Relaxed structures: Au5Ag5Al2

In Au5Ag5Al2, one Al atom in 6 was replaced by Ni or Hg. All runs used one cell of 36 atoms, in which the atoms and the lattice relaxed.

Au5Ag5Al2 (C2/m), relaxed in r2SCAN:
{"group": "C2/m", "cell": {"a": 13.147, "b": 4.391, "c": 8.333, "beta": 121.6}, "sites": [["Ag", "2a", 0, 0, 0], ["Ag", "4i", 0.0884, 0, 0.7566], ["Ag", "4i", 0.1747, 0, 0.5012], ["Al", "4i", 0.1584, 0.5, 0.0146], ["Au", "2d", 0, 0.5, 0.5], ["Au", "4i", 0.0727, 0.5, 0.2425], ["Au", "4i", 0.2462, 0.5, 0.7902]]}

Au5Ag5Al2 (C2/m), relaxed in PBEsol:
{"group": "C2/m", "cell": {"a": 13.031, "b": 4.345, "c": 8.244, "beta": 121.65}, "sites": [["Ag", "2a", 0, 0, 0], ["Ag", "4i", 0.09, 0, 0.7589], ["Ag", "4i", 0.1724, 0, 0.4992], ["Al", "4i", 0.1578, 0.5, 0.0103], ["Au", "2d", 0, 0.5, 0.5], ["Au", "4i", 0.0754, 0.5, 0.2439], ["Au", "4i", 0.2469, 0.5, 0.7839]]}

Au5Ag5Al2 (C2/m), relaxed in r2SCAN+rVV10:
{"group": "C2/m", "cell": {"a": 12.61, "b": 4.286, "c": 8.5, "beta": 118.99}, "sites": [["Ag", "2a", 0, 0, 0], ["Ag", "4i", 0.0859, 0, 0.7527], ["Ag", "4i", 0.1725, 0, 0.4985], ["Al", "4i", 0.1604, 0.5, 0.0087], ["Au", "2d", 0, 0.5, 0.5], ["Au", "4i", 0.0757, 0.5, 0.2411], ["Au", "4i", 0.2478, 0.5, 0.7833]]}

Au5Ag5Al2 (C2/m), relaxed in HSE06:
{"group": "C2/m", "cell": {"a": 13.32, "b": 4.444, "c": 8.256, "beta": 122.33}, "sites": [["Ag", "2a", 0, 0, 0], ["Ag", "4i", 0.0907, 0, 0.7597], ["Ag", "4i", 0.1737, 0, 0.5002], ["Al", "4i", 0.1576, 0.5, 0.0141], ["Au", "2d", 0, 0.5, 0.5], ["Au", "4i", 0.0731, 0.5, 0.2422], ["Au", "4i", 0.2467, 0.5, 0.7896]]}

Au5Ag5Al2 (C2/m), relaxed in HSEsol:
{"group": "C2/m", "cell": {"a": 13.11, "b": 4.377, "c": 8.171, "beta": 122.06}, "sites": [["Ag", "2a", 0, 0, 0], ["Ag", "4i", 0.0905, 0, 0.7594], ["Ag", "4i", 0.1725, 0, 0.499], ["Al", "4i", 0.1577, 0.5, 0.0108], ["Au", "2d", 0, 0.5, 0.5], ["Au", "4i", 0.0751, 0.5, 0.2429], ["Au", "4i", 0.2473, 0.5, 0.7853]]}

Ni substituting for Al in Au5Ag5Al2 (C2/m), 1 in 6, relaxed in r2SCAN:
36
Lattice="4.086 0 -7.6085 6.2494 -6.3802 0.0132 -6.2494 -6.3802 -0.0132" pbc="T T T"
Al -0.04 -8.332 -7.552
Ag -2.115 -6.38 -7.603
Al 5.986 -6.38 -7.555
Al -0.04 -4.429 -7.552
Au 6.349 -8.568 -6.04
Au 6.349 -4.193 -6.04
Au 4.09 -10.598 -5.806
Au 0.029 -6.38 -5.767
Ag 8.234 -6.38 -5.765
Au 4.09 -2.162 -5.806
Ag 2.022 -8.434 -5.714
Au 4.07 -6.38 -5.745
Ag 2.022 -4.327 -5.714
Au 2.03 -10.613 -3.854
Ag -2.094 -6.38 -3.853
Au 2.03 -2.147 -3.854
Ag -0.102 -8.53 -3.773
Ag 4.205 -8.493 -3.79
Ag 6.156 -6.38 -3.8
Ag 4.205 -4.268 -3.79
Ag -0.102 -4.23 -3.773
Au 2.059 -6.38 -3.726
Ag -4.163 -6.38 -1.96
Au 0.069 -10.64 -1.801
Ag 2.072 -8.521 -1.838
Au -0.073 -6.38 -1.822
Ag 2.072 -4.239 -1.838
Au 0.069 -2.12 -1.801
Au -2.237 -8.523 -1.738
Au -2.237 -4.238 -1.738
Au 3.986 -6.38 -1.567
Al -1.944 -10.592 -0.067
Ni -2.226 -6.38 -0.062
Al -1.944 -2.168 -0.067
Ag -0.06 -8.457 -0.007
Ag -0.06 -4.303 -0.007

Ni substituting for Al in Au5Ag5Al2 (C2/m), 1 in 6, relaxed in PBEsol:
36
Lattice="4.0432 0 -7.5906 6.1748 -6.2825 0.0082 -6.1748 -6.2825 -0.0082" pbc="T T T"
Al -0.041 -8.216 -7.552
Ag -2.085 -6.282 -7.579
Al 5.933 -6.282 -7.556
Al -0.041 -4.349 -7.552
Au 6.251 -8.42 -5.969
Au 6.251 -4.145 -5.969
Au 4.062 -10.441 -5.772
Ag 8.148 -6.282 -5.758
Au 4.062 -2.124 -5.772
Ag 1.996 -8.314 -5.719
Au 0.022 -6.282 -5.739
Au 4.018 -6.282 -5.74
Ag 1.996 -4.251 -5.719
Au 2.011 -10.449 -3.837
Ag -0.076 -8.397 -3.761
Ag 4.138 -8.363 -3.792
Ag -2.076 -6.282 -3.836
Ag 6.093 -6.282 -3.807
Ag -0.076 -4.168 -3.761
Ag 4.138 -4.202 -3.792
Au 2.011 -2.116 -3.837
Au 2.027 -6.282 -3.722
Ag -4.114 -6.282 -1.941
Au 0.043 -10.482 -1.815
Au -2.187 -8.388 -1.759
Ag 2.057 -8.392 -1.82
Au -0.079 -6.282 -1.822
Au -2.187 -4.177 -1.759
Ag 2.057 -4.173 -1.82
Au 0.043 -2.083 -1.815
Au 3.974 -6.282 -1.625
Al -1.929 -10.438 -0.04
Ag -0.05 -8.342 -0.008
Ni -2.177 -6.282 -0.046
Ag -0.05 -4.223 -0.008
Al -1.929 -2.127 -0.04

Ni substituting for Al in Au5Ag5Al2 (C2/m), 1 in 6, relaxed in r2SCAN+rVV10:
36
Lattice="4.0376 0 -7.6261 6.1807 -6.322 0.0161 -6.1807 -6.322 -0.0161" pbc="T T T"
Al -0.042 -8.268 -7.578
Ag -2.096 -6.322 -7.624
Al 5.94 -6.322 -7.58
Al -0.042 -4.376 -7.578
Au 6.26 -8.479 -6.017
Au 6.26 -4.165 -6.017
Au 4.046 -10.505 -5.813
Au 0.019 -6.322 -5.782
Au 4.031 -6.322 -5.766
Ag 8.151 -6.322 -5.767
Au 4.046 -2.139 -5.813
Ag 1.998 -8.363 -5.735
Ag 1.998 -4.281 -5.735
Au 2.007 -10.516 -3.854
Ag -2.076 -6.322 -3.856
Au 2.007 -2.128 -3.854
Ag -0.096 -8.449 -3.786
Ag 4.151 -8.416 -3.806
Ag 6.092 -6.322 -3.806
Ag -0.096 -4.195 -3.786
Ag 4.151 -4.228 -3.806
Au 2.032 -6.322 -3.746
Ag -4.117 -6.322 -1.955
Au 0.05 -10.544 -1.81
Au -2.202 -8.446 -1.756
Ag 2.046 -8.44 -1.845
Au -0.074 -6.322 -1.828
Au -2.202 -4.198 -1.756
Ag 2.046 -4.204 -1.845
Au 0.05 -2.1 -1.81
Au 3.964 -6.322 -1.608
Al -1.941 -10.503 -0.058
Ni -2.192 -6.322 -0.055
Al -1.941 -2.141 -0.058
Ag -0.055 -8.385 -0.008
Ag -0.055 -4.259 -0.008

Ni substituting for Al in Au5Ag5Al2 (C2/m), 1 in 6, relaxed in HSE06:
36
Lattice="4.1041 0 -7.6146 6.2762 -6.408 0.0127 -6.2762 -6.408 -0.0127" pbc="T T T"
Al -0.019 -8.336 -7.555
Ag -2.109 -6.408 -7.597
Al 6 -6.408 -7.576
Al -0.019 -4.48 -7.555
Au 6.367 -8.61 -6.052
Au 6.367 -4.206 -6.052
Au 4.12 -10.64 -5.813
Au 4.091 -6.408 -5.757
Ag 8.261 -6.408 -5.793
Au 4.12 -2.176 -5.813
Ag 2.03 -8.468 -5.716
Au 0.022 -6.408 -5.736
Ag 2.03 -4.348 -5.716
Au 2.036 -10.659 -3.863
Ag -2.117 -6.408 -3.864
Au 2.036 -2.157 -3.863
Ag -0.094 -8.574 -3.768
Ag 4.219 -8.527 -3.794
Ag 6.187 -6.408 -3.813
Ag 4.219 -4.289 -3.794
Ag -0.094 -4.242 -3.768
Au 2.079 -6.408 -3.718
Ag -4.188 -6.408 -1.974
Au 0.065 -10.692 -1.794
Au -2.243 -8.559 -1.757
Ag 2.089 -8.564 -1.823
Au -0.083 -6.408 -1.83
Au -2.243 -4.257 -1.757
Ag 2.089 -4.252 -1.823
Au 0.065 -2.124 -1.794
Au 4.02 -6.408 -1.562
Al -1.946 -10.632 -0.058
Ni -2.278 -6.408 -0.056
Al -1.946 -2.184 -0.058
Ag -0.07 -8.493 -0.014
Ag -0.07 -4.323 -0.014

Ni substituting for Al in Au5Ag5Al2 (C2/m), 1 in 6, relaxed in HSEsol:
36
Lattice="3.992 0 -7.6663 6.1184 -6.2789 0.0201 -6.1184 -6.2789 -0.0201" pbc="T T T"
Ag -2.069 -6.279 -7.663
Al -0.023 -8.184 -7.623
Al 5.875 -6.279 -7.635
Al -0.023 -4.374 -7.623
Au 6.178 -8.419 -6.032
Au 6.178 -4.138 -6.032
Au 4.014 -10.433 -5.843
Ag 1.975 -8.305 -5.764
Au 0.002 -6.279 -5.783
Au 4 -6.279 -5.801
Ag 8.067 -6.279 -5.794
Ag 1.975 -4.253 -5.764
Au 4.014 -2.125 -5.843
Au 1.981 -10.442 -3.874
Ag -2.068 -6.279 -3.879
Au 1.981 -2.116 -3.874
Ag -0.088 -8.393 -3.802
Ag 4.1 -8.359 -3.832
Au 2.016 -6.279 -3.765
Ag 6.034 -6.279 -3.825
Ag -0.088 -4.165 -3.802
Ag 4.1 -4.199 -3.832
Ag -4.083 -6.279 -1.977
Ag 2.026 -8.381 -1.851
Ag 2.026 -4.177 -1.851
Au 0.033 -10.476 -1.82
Au -2.17 -8.392 -1.788
Au -0.088 -6.279 -1.84
Au -2.17 -4.166 -1.788
Au 0.033 -2.082 -1.82
Au 3.945 -6.279 -1.633
Ni -2.212 -6.279 -0.051
Al -1.922 -10.433 -0.046
Ag -0.061 -8.329 -0.012
Ag -0.061 -4.229 -0.012
Al -1.922 -2.125 -0.046

Hg substituting for Al in Au5Ag5Al2 (C2/m), 1 in 6, relaxed in r2SCAN:
36
Lattice="4.6766 0 -6.1899 7.1095 -7.0722 -0.0031 -7.1095 -7.0722 0.0031" pbc="T T T"
Al 6.722 -11.835 -6.007
Ag -2.145 -7.072 -6.018
Al 6.722 -2.309 -6.007
Au 7.134 -9.422 -4.983
Au 7.134 -4.723 -4.983
Au 5.212 -7.072 -4.794
Au 0.322 -7.072 -4.706
Au 4.356 -11.718 -4.602
Ag 2.12 -9.502 -4.627
Ag 9.613 -7.072 -4.582
Ag 2.12 -4.642 -4.627
Au 4.356 -2.426 -4.602
Au 2.869 -7.072 -3.298
Ag -0.35 -9.531 -3.088
Ag 4.809 -9.342 -3.137
Ag -2.086 -7.072 -3.061
Ag 4.809 -4.803 -3.137
Ag -0.35 -4.613 -3.088
Au 2.07 -11.853 -3.042
Ag 7.249 -7.072 -2.965
Au 2.07 -2.291 -3.042
Au 0.542 -7.072 -1.764
Ag 2.276 -9.411 -1.672
Ag 2.276 -4.734 -1.672
Ag -4.488 -7.072 -1.456
Au -0.079 -11.817 -1.355
Au -0.079 -2.327 -1.355
Au -2.818 -9.627 -1.346
Au 4.854 -7.072 -1.271
Au -2.818 -4.518 -1.346
Hg -1.921 -7.072 -0.163
Ag -0.152 -9.371 -0.073
Al 2.584 -7.072 -0.097
Ag -0.152 -4.774 -0.073
Al 4.748 -9.39 -0.049
Al 4.748 -4.755 -0.049

Hg substituting for Al in Au5Ag5Al2 (C2/m), 1 in 6, relaxed in PBEsol:
36
Lattice="4.6724 0 -6.0339 7.1041 -7.0289 -0.0022 -7.1041 -7.0289 0.0022" pbc="T T T"
Al 6.712 -11.764 -5.925
Ag -2.085 -7.029 -5.909
Al 6.712 -2.294 -5.925
Au 7.069 -9.376 -4.805
Au 7.069 -4.682 -4.805
Au 5.224 -7.029 -4.665
Au 0.347 -7.029 -4.57
Au 4.375 -11.676 -4.477
Ag 2.096 -9.435 -4.515
Ag 9.688 -7.029 -4.467
Ag 2.096 -4.623 -4.515
Au 4.375 -2.381 -4.477
Au 2.864 -7.029 -3.165
Ag 4.727 -9.287 -3.078
Ag 4.727 -4.77 -3.078
Au 2.056 -11.774 -2.964
Ag -0.332 -9.45 -3.008
Ag -2.032 -7.029 -2.984
Ag -0.332 -4.608 -3.008
Au 2.056 -2.283 -2.964
Ag 7.316 -7.029 -2.92
Au 0.534 -7.029 -1.669
Ag 2.257 -9.365 -1.599
Ag 2.257 -4.693 -1.599
Au -0.158 -11.747 -1.361
Au -2.778 -9.546 -1.36
Ag -4.419 -7.029 -1.44
Au -2.778 -4.512 -1.36
Au -0.158 -2.311 -1.361
Au 4.925 -7.029 -1.262
Ag -0.172 -9.33 -0.055
Hg -1.911 -7.029 -0.111
Al 2.642 -7.029 -0.088
Ag -0.172 -4.728 -0.055
Al 4.701 -9.344 -0.009
Al 4.701 -4.714 -0.009

Hg substituting for Al in Au5Ag5Al2 (C2/m), 1 in 6, relaxed in r2SCAN+rVV10:
36
Lattice="4.6589 0 -6.1233 7.0866 -7.038 0 -7.0866 -7.038 0" pbc="T T T"
Al 6.696 -11.775 -5.977
Ag -2.122 -7.038 -5.973
Al 6.696 -2.301 -5.977
Au 7.088 -9.384 -4.904
Au 7.088 -4.692 -4.904
Au 0.326 -7.038 -4.655
Au 5.194 -7.038 -4.737
Ag 2.106 -9.45 -4.579
Ag 2.106 -4.626 -4.579
Au 4.353 -11.673 -4.549
Ag 9.609 -7.038 -4.527
Au 4.353 -2.403 -4.549
Au 2.851 -7.038 -3.244
Ag -0.34 -9.473 -3.055
Ag 4.761 -9.299 -3.113
Ag 4.761 -4.777 -3.113
Ag -0.34 -4.603 -3.055
Au 2.061 -11.79 -3.005
Ag -2.066 -7.038 -3.028
Au 2.061 -2.286 -3.005
Ag 7.248 -7.038 -2.946
Au 0.532 -7.038 -1.724
Ag 2.264 -9.368 -1.641
Ag 2.264 -4.708 -1.641
Ag -4.453 -7.038 -1.453
Au -0.115 -11.76 -1.36
Au -2.787 -9.572 -1.351
Au -2.787 -4.504 -1.351
Au -0.115 -2.316 -1.36
Au 4.865 -7.038 -1.267
Ag -0.157 -9.332 -0.065
Hg -1.913 -7.038 -0.146
Al 2.599 -7.038 -0.086
Ag -0.157 -4.744 -0.065
Al 4.714 -9.345 -0.027
Al 4.714 -4.731 -0.027

Hg substituting for Al in Au5Ag5Al2 (C2/m), 1 in 6, relaxed in HSE06:
36
Lattice="4.6923 0 -6.1702 7.1487 -7.1053 0.0084 -7.1487 -7.1053 -0.0084" pbc="T T T"
Al 6.738 -11.879 -6.013
Ag -2.173 -7.105 -6.013
Al 6.738 -2.332 -6.013
Au 7.174 -9.461 -4.945
Au 7.174 -4.75 -4.945
Au 5.233 -7.105 -4.789
Au 0.312 -7.105 -4.695
Au 4.373 -11.778 -4.581
Ag 2.11 -9.552 -4.628
Ag 9.651 -7.105 -4.56
Ag 2.11 -4.659 -4.628
Au 4.373 -2.432 -4.581
Au 2.867 -7.105 -3.287
Ag -0.35 -9.572 -3.085
Ag 4.822 -9.38 -3.133
Ag -2.1 -7.105 -3.052
Ag 4.822 -4.831 -3.133
Ag -0.35 -4.639 -3.085
Au 2.079 -11.903 -3.017
Ag 7.28 -7.105 -2.952
Au 2.079 -2.307 -3.017
Ag 2.301 -9.454 -1.652
Au 0.54 -7.105 -1.746
Ag 2.301 -4.757 -1.652
Ag -4.505 -7.105 -1.451
Au -0.105 -11.875 -1.355
Au -2.814 -9.665 -1.368
Au -2.814 -4.546 -1.368
Au -0.105 -2.335 -1.355
Au 4.876 -7.105 -1.272
Ag -0.144 -9.421 -0.065
Hg -1.932 -7.105 -0.14
Al 2.602 -7.105 -0.092
Ag -0.144 -4.79 -0.065
Al 4.777 -9.432 -0.034
Al 4.777 -4.778 -0.034

Hg substituting for Al in Au5Ag5Al2 (C2/m), 1 in 6, relaxed in HSEsol:
36
Lattice="4.6552 0 -6.0453 7.0927 -7.0277 0.0089 -7.0927 -7.0277 -0.0089" pbc="T T T"
Al 6.681 -11.749 -5.94
Ag -2.116 -7.028 -5.929
Al 6.681 -2.307 -5.94
Au 7.075 -9.37 -4.805
Au 7.075 -4.686 -4.805
Au 5.196 -7.028 -4.674
Au 0.327 -7.028 -4.6
Au 4.357 -11.668 -4.487
Ag 2.083 -9.436 -4.536
Ag 9.641 -7.028 -4.458
Ag 2.083 -4.619 -4.536
Au 4.357 -2.388 -4.487
Au 2.836 -7.028 -3.19
Ag 4.731 -9.284 -3.081
Ag 4.731 -4.771 -3.081
Au 2.059 -11.764 -2.954
Ag -0.335 -9.447 -3.023
Ag -2.049 -7.028 -2.994
Ag -0.335 -4.609 -3.023
Au 2.059 -2.292 -2.954
Ag 7.273 -7.028 -2.911
Au 0.528 -7.028 -1.68
Ag 2.27 -9.355 -1.597
Ag 2.27 -4.7 -1.597
Au -0.158 -11.742 -1.36
Au -2.765 -9.548 -1.364
Ag -4.426 -7.028 -1.446
Au -2.765 -4.507 -1.364
Au -0.158 -2.314 -1.36
Au 4.878 -7.028 -1.261
Ag -0.154 -9.325 -0.053
Hg -1.908 -7.028 -0.117
Al 2.617 -7.028 -0.074
Ag -0.154 -4.731 -0.053
Al 4.708 -9.331 -0.002
Al 4.708 -4.724 -0.002
